Relaxed structures: CSi3

Films of CSi3 with (11-20) faces were cut to different thicknesses. Each has the bulk's composition, and bare surfaces. The in-plane lattice was held at the bulk's, and all atoms relaxed.

The (11-20) surface of CSi3 (R3m), 5.1 Å film, relaxed in PBEsol:
12
Lattice="6.2898 0.0867 0 -1.8129 5.4321 0 0 0 16.3953" pbc="T T F"
Si 5.252 1.012 5.952
C 1.45 3.36 6.749
Si 3.032 4.226 6.668
Si 1.063 1.566 6.965
C 2.205 0.562 8.198
Si 4.094 0.926 8.198
Si 4.568 3.227 8.198
Si 0.478 4.061 8.198
Si 1.063 1.566 9.43
C 1.45 3.36 9.646
Si 3.032 4.226 9.728
Si 5.252 1.012 10.443

The (11-20) surface of CSi3 (R3m), 6.8 Å film, relaxed in PBEsol:
16
Lattice="6.2898 0.0867 0 -1.8129 5.4321 0 0 0 18.0929" pbc="T T F"
Si 5.242 0.987 5.822
Si 3.025 4.269 6.701
C 1.434 3.365 6.871
Si 1.031 1.589 7.012
Si 4.076 1.075 7.963
C 2.2 0.643 8.167
Si 4.502 3.355 8.238
Si 0.449 4.12 8.245
Si 1.355 1.404 9.848
Si 5.409 0.639 9.855
C 1.293 3.359 9.925
Si 3.169 3.791 10.13
Si 0.125 4.305 11.081
C 2.34 0.649 11.222
Si 3.932 1.553 11.392
Si 4.336 3.703 12.271

The (11-20) surface of CSi3 (R3m), 8.5 Å film, relaxed in PBEsol:
20
Lattice="6.2898 0.0867 0 -1.8129 5.4321 0 0 0 19.7906" pbc="T T F"
Si 5.231 1.1 5.896
Si 2.97 4.33 6.651
C 1.425 3.386 6.859
Si 1.004 1.622 7.084
Si 4.042 1.063 8.045
Si 4.531 3.333 8.055
C 2.174 0.628 8.284
Si 0.458 4.099 8.273
Si 5.39 0.704 9.895
Si 1.362 1.413 9.895
C 1.306 3.403 9.895
Si 3.17 3.865 9.895
C 2.174 0.628 11.507
Si 0.458 4.099 11.517
Si 4.042 1.063 11.746
Si 4.531 3.333 11.736
Si 1.004 1.622 12.707
C 1.425 3.386 12.931
Si 2.97 4.33 13.139
Si 5.231 1.1 13.894

The (11-20) surface of CSi3 (R3m), 10.2 Å film, relaxed in PBEsol:
24
Lattice="6.2898 0.0867 0 -1.8129 5.4321 0 0 0 21.4882" pbc="T T F"
Si 5.232 1.028 5.793
Si 2.964 4.322 6.684
C 1.42 3.377 6.945
Si 0.96 1.608 7.112
Si 4.021 1.123 7.914
Si 4.503 3.389 8.136
C 2.175 0.65 8.283
Si 0.443 4.121 8.335
Si 5.39 0.751 9.732
Si 1.374 1.419 9.912
Si 3.156 3.911 9.939
C 1.3 3.407 9.98
C 2.206 0.691 11.508
Si 4.063 1.195 11.549
Si 0.468 4.135 11.576
Si 4.484 3.467 11.757
Si 1.35 1.404 13.153
C 1.269 3.366 13.205
Si 5.41 0.673 13.352
Si 3.115 3.839 13.574
Si 0.054 4.324 14.376
C 2.327 0.661 14.543
Si 3.87 1.606 14.805
Si 4.325 3.744 15.695
